Relaxed structures: ZrMnP

Films of ZrMnP with (010) faces were cut to different thicknesses. Each has the bulk's composition, and bare surfaces. The in-plane lattice was held at the bulk's, and all atoms relaxed.

ZrMnP (Pnma), spin-polarized, relaxed in PBEsol:
{"group": "Pnma", "cell": {"a": 6.368, "b": 3.601, "c": 7.398}, "sites": [["Mn", "4c", 0.1355, 0.25, 0.4404], ["P", "4c", 0.2296, 0.75, 0.6258], ["Zr", "4c", 0.0287, 0.25, 0.8242]]}

ZrMnP (Pnma), spin-polarized, relaxed in r2SCAN:
{"group": "Pnma", "cell": {"a": 6.451, "b": 3.63, "c": 7.588}, "sites": [["Mn", "4c", 0.1345, 0.25, 0.4403], ["P", "4c", 0.2348, 0.75, 0.6278], ["Zr", "4c", 0.033, 0.25, 0.824]]}

The (010) surface of ZrMnP (Pnma), 3.6 Å film, spin-polarized, relaxed in PBEsol:
12
Lattice="7.3977 0 0 0 6.3677 0 0 0 14.8003" pbc="T T F"
Zr 6.139 0.291 6.536
P 0.961 1.663 6.52
Zr 4.958 3.475 6.536
P 2.738 4.846 6.52
Mn 3.117 0.795 6.704
Mn 0.582 3.979 6.704
Mn 6.816 2.389 8.096
Mn 4.28 5.573 8.096
P 4.66 1.521 8.28
Zr 2.44 2.893 8.264
P 6.436 4.705 8.28
Zr 1.259 6.077 8.264

The (010) surface of ZrMnP (Pnma), 3.6 Å film, spin-polarized, relaxed in r2SCAN (doubtful):
12
Lattice="7.5876 0 0 0 6.4507 0 0 0 14.8003" pbc="T T F"
Mn 3.344 0.803 6.346
Mn 0.45 4.028 6.346
P 1.007 1.67 6.517
P 2.787 4.895 6.517
Zr 6.335 0.31 6.572
Zr 5.046 3.536 6.572
Zr 2.541 2.915 8.229
Zr 1.252 6.14 8.229
P 4.801 1.556 8.284
P 6.581 4.781 8.284
Mn 7.138 2.423 8.454
Mn 4.243 5.648 8.454

The (010) surface of ZrMnP (Pnma), 5.4 Å film, spin-polarized, relaxed in PBEsol:
18
Lattice="7.3977 0 0 0 6.3677 0 0 0 16.6006" pbc="T T F"
P 0.926 1.698 6.482
P 2.773 4.882 6.482
Zr 6.118 0.258 6.585
Mn 3.257 0.809 6.577
Zr 4.979 3.442 6.585
Mn 0.442 3.993 6.577
P 4.629 1.506 8.3
Mn 6.858 2.297 8.3
Zr 2.386 2.987 8.3
P 6.467 4.689 8.3
Mn 4.239 5.48 8.3
Zr 1.312 6.171 8.3
Zr 6.118 0.258 10.016
Mn 3.257 0.809 10.023
Zr 4.979 3.442 10.016
Mn 0.442 3.993 10.023
P 0.926 1.698 10.118
P 2.773 4.882 10.118

The (010) surface of ZrMnP (Pnma), 5.4 Å film, spin-polarized, relaxed in r2SCAN (doubtful):
18
Lattice="7.5876 0 0 0 6.4507 0 0 0 16.6006" pbc="T T F"
Mn 3.368 0.836 6.312
Mn 0.426 4.062 6.312
Zr 6.294 0.286 6.539
P 0.972 1.674 6.459
Zr 5.088 3.511 6.539
P 2.822 4.899 6.459
P 4.788 1.549 8.3
Mn 7.079 2.341 8.3
Zr 2.47 2.997 8.3
P 6.593 4.775 8.3
Mn 4.302 5.566 8.3
Zr 1.323 6.223 8.3
Zr 6.294 0.286 10.062
P 0.972 1.674 10.142
Zr 5.088 3.511 10.062
P 2.822 4.899 10.142
Mn 3.368 0.836 10.289
Mn 0.426 4.062 10.289

The (010) surface of ZrMnP (Pnma), 7.2 Å film, spin-polarized, relaxed in PBEsol:
24
Lattice="7.3977 0 0 0 6.3677 0 0 0 18.4009" pbc="T T F"
P 0.954 1.692 6.467
P 2.745 4.876 6.467
Zr 6.133 0.259 6.612
Mn 3.272 0.792 6.552
Zr 4.964 3.443 6.612
Mn 0.426 3.976 6.552
P 4.619 1.471 8.326
Mn 6.912 2.292 8.308
Zr 2.393 2.989 8.296
P 6.477 4.655 8.326
Mn 4.184 5.476 8.308
Zr 1.306 6.173 8.296
Zr 6.092 0.195 10.105
Mn 3.213 0.892 10.093
P 0.921 1.713 10.075
Zr 5.005 3.379 10.105
Mn 0.486 4.076 10.093
P 2.778 4.897 10.075
Mn 6.971 2.392 11.849
Zr 2.434 2.925 11.789
Mn 4.125 5.575 11.849
Zr 1.265 6.108 11.789
P 4.653 1.492 11.934
P 6.444 4.675 11.934

The (010) surface of ZrMnP (Pnma), 7.2 Å film, spin-polarized, relaxed in r2SCAN (doubtful):
24
Lattice="7.5876 0 0 0 6.4507 0 0 0 18.4009" pbc="T T F"
Mn 3.363 0.832 6.324
Mn 0.431 4.057 6.324
P 0.952 1.692 6.451
P 2.842 4.918 6.451
Zr 6.282 0.281 6.565
Zr 5.099 3.507 6.565
P 4.767 1.523 8.295
Mn 7.102 2.341 8.328
Zr 2.456 3.009 8.276
P 6.615 4.749 8.295
Mn 4.28 5.567 8.328
Zr 1.338 6.234 8.276
Zr 6.249 0.216 10.125
Mn 3.308 0.884 10.073
P 0.973 1.702 10.106
Zr 5.132 3.442 10.125
Mn 0.486 4.11 10.073
P 2.821 4.927 10.106
Zr 2.488 2.944 11.836
Zr 1.306 6.169 11.836
P 4.746 1.533 11.95
P 6.635 4.758 11.95
Mn 7.157 2.394 12.077
Mn 4.225 5.619 12.077
